Relaxed structures: InGaTeS5

In InGaTeS5, every Ga atom was replaced by Al or Sc. Each began in the structure of InGaTeS5, and the atoms and the lattice relaxed within its symmetry.

InGaTeS5 (P1), relaxed in TM (VASP):
8
Lattice="6.4649 -0.1147 0.0626 -3.2584 5.7891 -0.257 -0.4708 -3.5862 5.6544" pbc="T T T"
S -0.961 4.352 1.714
Te -1.922 2.225 1.797
S 0.003 0.818 2.161
S -1.712 2.457 4.418
S 4.647 -1.93 4.872
In -0.492 0.313 4.992
S 1.904 0.054 5.232
Ga 5.931 -3.675 5.687

InGaTeS5 (P1), relaxed in HSE06 (our DFT code):
8
Lattice="6.5982 -0.0254 0.511 -3.2561 5.9289 -0.3686 -0.1359 -3.5871 5.997" pbc="T T T"
Te -1.696 2.219 2.047
S -0.657 4.318 1.986
S -0.018 0.546 2.177
S -1.382 2.527 4.656
S 2.245 0.516 5.28
In -0.138 0.529 5.56
S 5.105 -1.607 5.888
Ga 6.328 -3.496 6.398

InGaTeS5 (P1), relaxed in LDA (CP2K):
8
Lattice="6.3334 -0.0549 0.0199 -3.1384 5.6828 -0.2454 -0.5323 -3.5519 5.6836" pbc="T T T"
S -0.89 4.33 1.742
Te -1.909 2.194 1.824
S -0.006 0.684 2.159
S -1.663 2.428 4.459
S 4.45 -1.838 4.875
S 1.873 0.044 5.145
In -0.514 0.294 5.068
Ga 5.741 -3.568 5.656

AlInTeS5 (P1), relaxed in TM (VASP):
8
Lattice="6.4411 -0.0796 -0.2382 -3.2168 5.6397 -0.0453 -0.7594 -3.4393 5.6453" pbc="T T T"
Al 0.226 -0.073 0.259
Te 4.361 2.04 1.373
S -1.183 4.309 1.641
S -0.037 0.994 2.28
S -2.033 2.467 4.421
S 4.466 -1.91 4.666
In -0.764 0.401 4.917
S 1.594 0.132 5.413

ScInTeS5 (P1), relaxed in r2SCAN (our DFT code):
8
Lattice="6.7448 -0.1047 -0.3088 -3.388 5.7683 0.2887 -0.8355 -3.2109 5.8755" pbc="T T T"
S 2.262 3.623 0.125
Sc 0.24 -0.079 0.252
S -1.157 4.474 1.838
Te -2.027 2.267 1.963
S -0.114 0.989 2.587
S -2.22 2.693 4.617
S 4.619 -1.518 5.031
In -0.843 0.747 5.242

ScInTeS5 (P1), relaxed in HSE06 (our DFT code):
8
Lattice="6.7527 0.0479 -0.2531 -3.2565 5.8618 0.3109 -0.8598 -3.2673 5.8442" pbc="T T T"
S 2.378 3.871 0.15
Sc 0.234 -0.094 0.25
Te -1.963 2.315 1.94
S -1.089 4.508 1.88
S -0.097 0.996 2.573
S -2.123 2.739 4.631
S 4.694 -1.318 5.103
In -0.766 0.8 5.266

AlInTeS5 (P1), held on the lattice of InGaTeS5, relaxed in PBEsol (our DFT code):
8
Lattice="6.4329 -0.0164 0.1514 -3.1576 5.7741 -0.2332 -0.4444 -3.5438 5.7451" pbc="T T T"
Al 6.407 0.024 0.151
Te -1.868 2.216 1.849
S -0.917 4.364 1.781
S -0.017 0.697 2.196
S -1.605 2.498 4.494
S 4.7 -1.742 5.153
In -0.394 0.41 5.166
S 2.002 0.232 5.284

AlInTeS5 (P1), held on the lattice of InGaTeS5, relaxed in r2SCAN (our DFT code):
8
Lattice="6.5453 -0.0565 0.357 -3.2539 5.8938 -0.3184 -0.2499 -3.5827 5.8828" pbc="T T T"
S -0.752 4.334 1.904
Te -1.783 2.23 1.98
S -0.045 0.594 2.177
S -1.508 2.523 4.607
S 2.145 0.405 5.259
In -0.252 0.469 5.369
S 4.966 -1.718 5.527
Al 6.188 -3.528 6.167

AlInTeS5 (P1), held on the lattice of InGaTeS5, relaxed in TM (VASP):
8
Lattice="6.4482 -0.1184 0.0263 -3.2518 5.8019 -0.2423 -0.4996 -3.5954 5.6804" pbc="T T T"
Al -0.022 0.051 -0.002
S -0.999 4.339 1.73
Te -1.944 2.199 1.766
S -0.026 0.799 2.163
S -1.752 2.44 4.425
S 4.643 -1.949 4.88
In -0.521 0.334 5.052
S 1.874 0.104 5.229

AlInTeS5 (P1), held on the lattice of InGaTeS5, relaxed in HSE06 (our DFT code):
8
Lattice="6.6004 -0.0248 0.5066 -3.2566 5.9295 -0.3669 -0.1401 -3.5882 5.9949" pbc="T T T"
Te -1.691 2.207 2.038
S -0.61 4.283 2.013
S -0.051 0.498 2.158
S -1.415 2.517 4.668
S 2.231 0.58 5.242
In -0.138 0.546 5.575
S 5.123 -1.604 5.885
Al 6.322 -3.476 6.391
